Computed properties of Ru2CuAl6 (Immm)

Ru2CuAl6 was derived from Ag2CuAl6 (Immm) by replacing Ag by Ru.

How was it computed?
Our DFT code relaxed the cell in r2SCAN, with our DFT code's soft PAW datasets, plane waves to 500 eV, Gaussian smearing of 0.1 eV. A copy was also relaxed with the hybrid HSE06 (our DFT code), PBEsol (our DFT code) and the machine-learned potential MACE-MPA-0.

Computing times, on virtual CPUs of a shared AMD EPYC server
Method | k-points | One run
r2SCAN (our DFT code) | 7×7×7 | 67 s on 1 CPU
r2SCAN (VASP) | 7×7×7 | not given
PBEsol (our DFT code) | 7×7×7 | 43 s on 1 CPU
r2SCAN+rVV10 (our DFT code) | 7×7×7 | 42 s on 1 CPU
MS0 (VASP) | 7×7×7 | not given
HSE06 (our DFT code) | 7×7×7 | 1.8 min on 6 CPUs
MACE-MPA-0 | n/a | under 1 s on 1 CPU
One run is the wall time to compute the 9-atom cell from scratch, at fixed geometry with those k-points, plus any analysis of its bands, orbitals and charges, which differs between methods.

HSE06 tends to make a metal's bands too wide and its moments too large, so a GGA is often nearer to measurement. The density of states is a broadened average over interpolated bands, and can be 20% or more from the value at the Fermi level itself.

Where are the atoms?
The crystal is orthorhombic (Immm). Its primitive cell in POSCAR format:
Ru2CuAl6
1.0
-4.118 0 0
0 5.8565 0
2.059 -2.9283 -6.1382
Al Cu Ru
6 1 2
Direct
0.5 0.7609 0
0.5 0.2391 0
0.8265 0.0784 0.653
0.1735 0.9216 0.347
0.8265 0.5746 0.653
0.1735 0.4254 0.347
0 0 0
0.6589 0.6589 0.3178
0.3411 0.3411 0.6822

What is known of its stability?
At 0 K, PBEsol finds no imaginary vibration at the zone centre, though MACE-MPA-0 finds it unstable, with imaginary vibration in a supercell of 36 atoms (down to 29i cm⁻¹).

What does the calculation predict?
Property | Method and value
Formation energy (eV/atom) | r2SCAN gives −0.304, HSE06 gives −0.336, PBEsol gives −0.248, MACE-MPA-0 gives −0.320
Volume per atom (Å³) | r2SCAN gives 16.45, HSE06 gives 16.48, PBEsol gives 16.35, MACE-MPA-0 gives 16.64
Bulk modulus (GPa) | PBEsol gives 114, MACE-MPA-0 gives 103
Density of states at E_F (states/eV per atom) | r2SCAN gives 0.47, HSE06 gives 0.36, PBEsol gives 0.51
Highest phonon at Γ (cm⁻¹) | PBEsol gives 336, MACE-MPA-0 gives 339

It has no band gap in r2SCAN. It has none in HSE06 either.